Relaxed structures: Li2GeTeO6

Biaxial strain was applied to Li2GeTeO6 in the (11-20) plane. Positive strain is tensile. The atoms and the rest of the lattice relaxed, so that the only stress is the imposed one.

Li2GeTeO6 (R3), -0.5% biaxial strain in the (11-20) plane, relaxed in PBE (VASP):
10
Lattice="3.8082 -2.6293 2.5392 0.328 -5.2571 0.0016 3.8067 -2.6278 -2.5353" pbc="T T T"
O 4.385 -6.149 -1.65
O 4.226 -3.498 -0.899
O 2.094 -5.109 -0.648
Li 6.248 -8.263 0.006
Te 3.954 -5.236 0.002
Li 2.243 -2.966 -0.001
Ge 0.002 -0.008 0.002
O 5.772 -5.108 0.648
O 3.501 -6.821 1.012
O 3.335 -4.176 1.554

Li2GeTeO6 (R3), -1% biaxial strain in the (11-20) plane, relaxed in PBE (VASP):
10
Lattice="3.7898 -2.6168 2.5479 0.3264 -5.2307 0.0032 3.7869 -2.6139 -2.5405" pbc="T T T"
Ge 3.788 -2.624 -2.537
O 4.365 -6.117 -1.652
O 4.207 -3.479 -0.898
O 2.081 -5.084 -0.651
Li 6.219 -8.217 0.011
Te 3.933 -5.212 0.004
Li 2.231 -2.948 -0.002
O 5.746 -5.084 0.656
O 3.481 -6.79 1.017
O 3.317 -4.158 1.559

Li2GeTeO6 (R3), -1.5% biaxial strain in the (11-20) plane, relaxed in PBE (VASP):
10
Lattice="3.7715 -2.6043 2.5567 0.3247 -5.2043 0.0046 3.7669 -2.6 -2.5456" pbc="T T T"
Ge 3.767 -2.612 -2.541
O 4.342 -6.082 -1.655
O 4.186 -3.457 -0.895
O 2.068 -5.058 -0.653
Li 6.189 -8.172 0.018
Te 3.913 -5.187 0.006
Li 2.219 -2.93 -0.004
O 5.72 -5.059 0.662
O 3.462 -6.76 1.021
O 3.3 -4.141 1.566

Li2GeTeO6 (R3), -1.5% biaxial strain in the (11-20) plane, other dimensions held, relaxed in PBE (VASP):
10
Lattice="3.7692 -2.6021 2.5303 0.3247 -5.2043 0 3.7692 -2.6021 -2.5303" pbc="T T T"
Ge 3.77 -2.611 -2.528
O 4.348 -6.082 -1.654
O 4.191 -3.455 -0.894
O 2.07 -5.056 -0.661
Li 6.189 -8.178 0.003
Te 3.914 -5.185 -0.001
Li 2.222 -2.938 -0.004
O 5.718 -5.057 0.655
O 3.455 -6.76 1.004
O 3.292 -4.139 1.549
